Relaxed structures: BeCd3S4

In BeCd3S4, every Be atom was replaced by Mg or Zn. Each began in the structure of BeCd3S4, and the atoms and the lattice relaxed within its symmetry.

BeCd3S4 (I-42m), relaxed in MS1 (VASP):
{"group": "I-42m", "cell": {"a": 5.651, "c": 11.169}, "sites": [["Be", "2b", 0, 0, 0.5], ["Cd", "2a", 0, 0, 0], ["Cd", "4d", 0, 0.5, 0.25], ["S", "8i", 0.2176, 0.2176, 0.6111]]}

MgCd3S4 (I-42m), relaxed in r2SCAN (our DFT code):
{"group": "I-42m", "cell": {"a": 5.823, "c": 11.637}, "sites": [["Cd", "2a", 0, 0, 0], ["Cd", "4d", 0, 0.5, 0.25], ["Mg", "2b", 0, 0, 0.5], ["S", "8i", 0.2428, 0.2428, 0.6217]]}

ZnCd3S4 (I-42m), relaxed in r2SCAN (our DFT code):
{"group": "I-42m", "cell": {"a": 5.758, "c": 11.475}, "sites": [["Cd", "2a", 0, 0, 0], ["Cd", "4d", 0, 0.5, 0.25], ["S", "8i", 0.2349, 0.2349, 0.6184], ["Zn", "2b", 0, 0, 0.5]]}

ZnCd3S4 (I-42m), relaxed in MS1 (VASP):
{"group": "I-42m", "cell": {"a": 5.792, "c": 11.527}, "sites": [["Cd", "2a", 0, 0, 0], ["Cd", "4d", 0, 0.5, 0.25], ["S", "8i", 0.2351, 0.2351, 0.6185], ["Zn", "2b", 0, 0, 0.5]]}
